Trigonal CeLaTeI2 from first principles

The starting structure is that of La2TeI2 (R-3m), with half of the La replaced by Ce in one ordered arrangement.

Method
We optimised the atoms and lattice with plane-wave PBE+D3(BJ) in VASP, keeping the symmetry. We then ran all-electron LDA (FLEUR) on the result.

Computing times, on virtual CPUs of a shared server
Method | k-points | One run
PBE+D3(BJ) (VASP) | 9×9×9 | not given
LDA (FLEUR) | 9×9×9 | 18 min on 8 CPUs
One run is the wall time to compute the 5-atom cell from scratch, at fixed geometry with those k-points, plus any analysis of its bands, orbitals and charges, which differs between methods.

The density of states is a broadened average over interpolated bands, and can be 20% or more from the value at the Fermi level itself. The formation energy's elemental references include the I2 molecule. The spins were started parallel, and another order may lie lower.

Structure
{"space_group": "R3m (No. 160, hexagonal axes)", "abc_angstrom": [4.397, 4.397, 32.652], "angles": [90, 90, 120], "sites": [["Te", "3a", 0, 0, 0.5012], ["I", "3a", 0, 0, 0.2831], ["I", "3a", 0, 0, 0.7153], ["La", "3a", 0, 0, 0.1116], ["Ce", "3a", 0, 0, 0.8887]]}

Properties
Property | Method and value
Formation energy (eV/atom) | PBE+D3(BJ) gives −1.579
Spin moment per atom (μB) | PBE+D3(BJ) gives 0.24, LDA gives 0.22
Volume per atom (Å³) | PBE+D3(BJ) gives 36.44
Density of states at E_F (states/eV per atom) | PBE+D3(BJ) gives 1.46, LDA gives 1.97

It has no band gap in PBE+D3(BJ), and the states at the Fermi level are mainly Ce f.